Relaxed structures: NiTeSe

One point defect at a time was put into NiTeSe: Se vacancy; Se-on-Te antisite. The perfect cell has 27 atoms. Its lattice was held, and the atoms relaxed.

A neutral Se vacancy in NiTeSe (P3m1), 27-atom cell, relaxed in PBEsol (VASP):
{"group": "R3m", "cell": {"a": 11.09, "c": 14.718}, "sites": [["Ni", "9b", 0.0931, 0.5466, 0.5551], ["Ni", "9b", 0.1097, 0.2194, 0.2272], ["Ni", "9b", 0.111, 0.5555, 0.2308], ["Se", "3a", 0, 0, 0.306], ["Se", "3a", 0, 0, 0.6442], ["Se", "18c", 0.0005, 0.3375, 0.6368], ["Te", "9b", 0.2046, 0.1023, 0.125], ["Te", "9b", 0.2157, 0.1079, 0.8094], ["Te", "9b", 0.2217, 0.1108, 0.4716]]}

A neutral Se-on-Te antisite in NiTeSe (P3m1), 27-atom cell, relaxed in PBEsol (VASP):
{"group": "R3m", "cell": {"a": 11.09, "c": 14.718}, "sites": [["Ni", "9b", 0.2164, 0.1082, 0.449], ["Ni", "9b", 0.2221, 0.4441, 0.7812], ["Ni", "9b", 0.2222, 0.4443, 0.4493], ["Se", "3a", 0, 0, 0.3699], ["Se", "9b", 0.1077, 0.5539, 0.8577], ["Se", "9b", 0.1088, 0.5544, 0.1957], ["Se", "9b", 0.1102, 0.5551, 0.5262], ["Te", "3a", 0, 0, 0.0235], ["Te", "3a", 0, 0, 0.6908], ["Te", "18c", 0.0005, 0.3316, 0.3564]]}
